Tetragonal BaCaAg2Te2F2 from first principles

This crystal was built from BaSrAg2Te2F2 (P4mm) by replacing Sr by Ca.

r2SCAN: meta-GGA DFT (our DFT code), gave the structure
HSE06: hybrid DFT (VASP), at the r2SCAN geometry
PBEsol: plane-wave DFT (our DFT code), relaxed for itself
PET-MAD-S 1.6: machine-learned potential, relaxed for itself

Computing times, on virtual CPUs of a shared AMD EPYC server
Method | k-points | One run
r2SCAN (our DFT code) | 6×6×3 | 64 s on 1 CPU
PBEsol (our DFT code) | 6×6×3 | 37 s on 1 CPU
SCAN (GPAW) | 6×6×3 | not given
r2SCAN-L (VASP) | 6×6×3 | not given
r2SCANh (VASP) | 3×3×2 | not given
HSE06 (VASP) | 3×3×2 | not given
PET-MAD-S 1.6 | n/a | under 1 s on 1 CPU
One run is the wall time to compute the 8-atom cell from scratch, at fixed geometry with those k-points, plus any analysis of its bands, orbitals and charges, which differs between methods.

Spin-orbit coupling is left out of the properties listed below, though the crystal holds Te.

Tetragonal, P4mm (No. 99), with a = 4.338 Å, c = 9.790 Å
F 2c (0, 1/2, 0.524)
Ca 1b (1/2, 1/2, 0.637)
Ag 2c (0, 1/2, 0.996)
Te 1a (0, 0, 0.801), 1b (1/2, 1/2, 0.193)
Ba 1a (0, 0, 0.366)

Ba has 4 F at 2.67 Å; Ca has 4 F at 2.44 and 4 Te at 3.46 Å.

Property | Method and value
Band gap (eV) | r2SCAN gives 1.83, HSE06 gives 2.20, PBEsol gives 1.33
Formation energy (eV/atom) | r2SCAN gives −2.109, PBEsol gives −1.912, PET-MAD-S 1.6 gives −2.138
Volume per atom (Å³) | r2SCAN gives 23.03, PBEsol gives 22.02, PET-MAD-S 1.6 gives 23.03
Mean static permittivity | r2SCAN gives 15.8, PBEsol gives 16.8
Bulk modulus (GPa) | PBEsol gives 54, PET-MAD-S 1.6 gives 51
Harmonic-mean electron mass (m_e) | r2SCAN gives 0.269, PBEsol gives 0.225
Harmonic-mean hole mass (m_e) | r2SCAN gives 0.51, PBEsol gives 0.41
Mean electronic permittivity | r2SCAN gives 5.92, PBEsol gives 6.89
Shear modulus (GPa) | PBEsol gives 21, PET-MAD-S 1.6 gives 21

In r2SCAN the gap is direct; the valence edge is mainly Te p.

At 0 K, r2SCAN finds no imaginary vibration at the zone centre.